Relaxed structures: AuBiTe

Biaxial strain was applied to AuBiTe in the (001) plane. Positive strain is tensile. The atoms and the rest of the lattice relaxed, so that the only stress is the imposed one.

AuBiTe (C2/c), relaxed in r2SCAN+D3(BJ)-ATM:
{"group": "C2/c", "cell": {"a": 12.26, "b": 4.596, "c": 12.75, "beta": 106.54}, "sites": [["Au", "8f", 0.1337, 0.2236, 0.1298], ["Bi", "8f", 0.0294, 0.2264, 0.9043], ["Te", "8f", 0.2007, 0.1536, 0.3527]]}

AuBiTe (C2/c), relaxed in PBEsol0:
{"group": "C2/c", "cell": {"a": 12.054, "b": 4.601, "c": 12.584, "beta": 105.92}, "sites": [["Au", "8f", 0.1366, 0.2259, 0.1309], ["Bi", "8f", 0.0277, 0.2197, 0.9055], ["Te", "8f", 0.2, 0.1523, 0.353]]}

AuBiTe (C2/c), +0.8% biaxial strain in the (001) plane, relaxed in HSE06:
{"group": "C2/c", "cell": {"a": 12.268, "b": 4.77, "c": 12.75, "beta": 105.92}, "sites": [["Au", "8f", 0.1364, 0.2113, 0.1327], ["Bi", "8f", 0.0279, 0.2179, 0.9085], ["Te", "8f", 0.2017, 0.1271, 0.3533]]}

AuBiTe (C2/c), +0.8% biaxial strain in the (001) plane, relaxed in PBEsol (doubtful: it relaxed to a cell whose proportions differ from the given one's by over 8%):
{"group": "C2/c", "cell": {"a": 12.461, "b": 4.4, "c": 12.659, "beta": 108.5}, "sites": [["Au", "8f", 0.1341, 0.2392, 0.1292], ["Bi", "8f", 0.0284, 0.2294, 0.8983], ["Te", "8f", 0.2064, 0.1892, 0.3571]]}

AuBiTe (C2/c), +0.8% biaxial strain in the (001) plane, relaxed in r2SCAN:
{"group": "C2/c", "cell": {"a": 12.395, "b": 4.721, "c": 12.816, "beta": 106.69}, "sites": [["Au", "8f", 0.1337, 0.2117, 0.131], ["Bi", "8f", 0.0288, 0.2237, 0.9064], ["Te", "8f", 0.2019, 0.1302, 0.3526]]}

AuBiTe (C2/c), +0.8% biaxial strain in the (001) plane, relaxed in r2SCAN+D3(BJ)-ATM:
{"group": "C2/c", "cell": {"a": 12.356, "b": 4.633, "c": 12.727, "beta": 106.67}, "sites": [["Au", "8f", 0.1334, 0.2197, 0.1302], ["Bi", "8f", 0.0291, 0.2257, 0.9045], ["Te", "8f", 0.2013, 0.1449, 0.3532]]}

AuBiTe (C2/c), +0.8% biaxial strain in the (001) plane, relaxed in PBEsol0:
{"group": "C2/c", "cell": {"a": 12.149, "b": 4.638, "c": 12.561, "beta": 106.05}, "sites": [["Au", "8f", 0.1364, 0.2223, 0.1313], ["Bi", "8f", 0.0274, 0.2189, 0.9056], ["Te", "8f", 0.2006, 0.1442, 0.3535]]}

AuBiTe (C2/c), +1.6% biaxial strain in the (001) plane, relaxed in HSE06:
{"group": "C2/c", "cell": {"a": 12.364, "b": 4.808, "c": 12.73, "beta": 105.99}, "sites": [["Au", "8f", 0.1364, 0.2063, 0.1332], ["Bi", "8f", 0.0279, 0.2172, 0.909], ["Te", "8f", 0.2024, 0.1178, 0.3537]]}

AuBiTe (C2/c), +1.6% biaxial strain in the (001) plane, relaxed in PBEsol (doubtful: it relaxed to a cell whose proportions differ from the given one's by over 8%):
{"group": "C2/c", "cell": {"a": 12.56, "b": 4.435, "c": 12.652, "beta": 109.41}, "sites": [["Au", "8f", 0.1346, 0.2407, 0.1295], ["Bi", "8f", 0.0261, 0.2245, 0.897], ["Te", "8f", 0.2074, 0.1849, 0.3589]]}

AuBiTe (C2/c), +1.6% biaxial strain in the (001) plane, relaxed in r2SCAN:
{"group": "C2/c", "cell": {"a": 12.491, "b": 4.758, "c": 12.79, "beta": 106.74}, "sites": [["Au", "8f", 0.1335, 0.207, 0.1315], ["Bi", "8f", 0.0289, 0.2231, 0.9067], ["Te", "8f", 0.2027, 0.1212, 0.3531]]}

AuBiTe (C2/c), +1.6% biaxial strain in the (001) plane, relaxed in r2SCAN+D3(BJ)-ATM:
{"group": "C2/c", "cell": {"a": 12.452, "b": 4.669, "c": 12.705, "beta": 106.77}, "sites": [["Au", "8f", 0.1334, 0.2151, 0.1307], ["Bi", "8f", 0.0287, 0.2253, 0.9047], ["Te", "8f", 0.2018, 0.1355, 0.3536]]}

AuBiTe (C2/c), +1.6% biaxial strain in the (001) plane, relaxed in PBEsol0:
{"group": "C2/c", "cell": {"a": 12.244, "b": 4.675, "c": 12.543, "beta": 106.19}, "sites": [["Au", "8f", 0.1363, 0.2182, 0.1317], ["Bi", "8f", 0.0271, 0.2182, 0.9058], ["Te", "8f", 0.2012, 0.1358, 0.3539]]}

AuBiTe (C2/c), +2.4% biaxial strain in the (001) plane, relaxed in HSE06 (doubtful: two programs disagree under PBEsol):
{"group": "C2/c", "cell": {"a": 12.461, "b": 4.846, "c": 12.713, "beta": 106.11}, "sites": [["Au", "8f", 0.1365, 0.2008, 0.1338], ["Bi", "8f", 0.0279, 0.2169, 0.9094], ["Te", "8f", 0.2031, 0.1086, 0.3542]]}

AuBiTe (C2/c), +2.4% biaxial strain in the (001) plane, relaxed in PBEsol (doubtful: it relaxed to a cell whose proportions differ from the given one's by over 8%):
{"group": "C2/c", "cell": {"a": 12.659, "b": 4.47, "c": 12.631, "beta": 109.74}, "sites": [["Au", "8f", 0.1344, 0.2404, 0.1296], ["Bi", "8f", 0.0249, 0.2216, 0.8966], ["Te", "8f", 0.2077, 0.1777, 0.3595]]}

AuBiTe (C2/c), +2.4% biaxial strain in the (001) plane, relaxed in r2SCAN (doubtful: two programs disagree under PBEsol):
{"group": "C2/c", "cell": {"a": 12.589, "b": 4.795, "c": 12.767, "beta": 106.84}, "sites": [["Au", "8f", 0.1335, 0.2014, 0.132], ["Bi", "8f", 0.0288, 0.2229, 0.9071], ["Te", "8f", 0.2034, 0.1118, 0.3536]]}

AuBiTe (C2/c), +2.4% biaxial strain in the (001) plane, relaxed in r2SCAN+D3(BJ)-ATM:
{"group": "C2/c", "cell": {"a": 12.549, "b": 4.706, "c": 12.685, "beta": 106.9}, "sites": [["Au", "8f", 0.1332, 0.2106, 0.1311], ["Bi", "8f", 0.0285, 0.2248, 0.905], ["Te", "8f", 0.2025, 0.1265, 0.3541]]}

AuBiTe (C2/c), +2.4% biaxial strain in the (001) plane, relaxed in PBEsol0:
{"group": "C2/c", "cell": {"a": 12.339, "b": 4.712, "c": 12.527, "beta": 106.33}, "sites": [["Au", "8f", 0.1363, 0.2136, 0.1322], ["Bi", "8f", 0.027, 0.2177, 0.9062], ["Te", "8f", 0.2018, 0.1267, 0.3544]]}

AuBiTe (C2/c), +2.4% biaxial strain in the (001) plane, other dimensions held, relaxed in HSE06:
{"group": "C2/c", "cell": {"a": 12.464, "b": 4.846, "c": 12.795, "beta": 106.06}, "sites": [["Au", "8f", 0.1368, 0.1987, 0.1339], ["Bi", "8f", 0.0285, 0.2165, 0.9106], ["Te", "8f", 0.2029, 0.1071, 0.3534]]}

AuBiTe (C2/c), +2.4% biaxial strain in the (001) plane, other dimensions held, relaxed in PBEsol (doubtful: it relaxed to a cell whose proportions differ from the given one's by over 8%):
{"group": "C2/c", "cell": {"a": 12.658, "b": 4.47, "c": 12.704, "beta": 107.86}, "sites": [["Au", "8f", 0.1338, 0.2301, 0.13], ["Bi", "8f", 0.0285, 0.2283, 0.9012], ["Te", "8f", 0.205, 0.1662, 0.3555]]}

AuBiTe (C2/c), +2.4% biaxial strain in the (001) plane, other dimensions held, relaxed in r2SCAN:
{"group": "C2/c", "cell": {"a": 12.592, "b": 4.795, "c": 12.868, "beta": 106.95}, "sites": [["Au", "8f", 0.1339, 0.1999, 0.132], ["Bi", "8f", 0.0292, 0.2223, 0.9082], ["Te", "8f", 0.203, 0.1104, 0.3527]]}

AuBiTe (C2/c), +2.4% biaxial strain in the (001) plane, other dimensions held, relaxed in r2SCAN+D3(BJ)-ATM:
{"group": "C2/c", "cell": {"a": 12.553, "b": 4.706, "c": 12.777, "beta": 106.94}, "sites": [["Au", "8f", 0.1334, 0.2095, 0.1312], ["Bi", "8f", 0.0291, 0.2243, 0.906], ["Te", "8f", 0.2023, 0.1256, 0.3533]]}

AuBiTe (C2/c), +2.4% biaxial strain in the (001) plane, other dimensions held, relaxed in PBEsol0:
{"group": "C2/c", "cell": {"a": 12.343, "b": 4.712, "c": 12.606, "beta": 106.31}, "sites": [["Au", "8f", 0.1364, 0.2122, 0.1323], ["Bi", "8f", 0.0275, 0.2173, 0.9072], ["Te", "8f", 0.2017, 0.126, 0.3536]]}
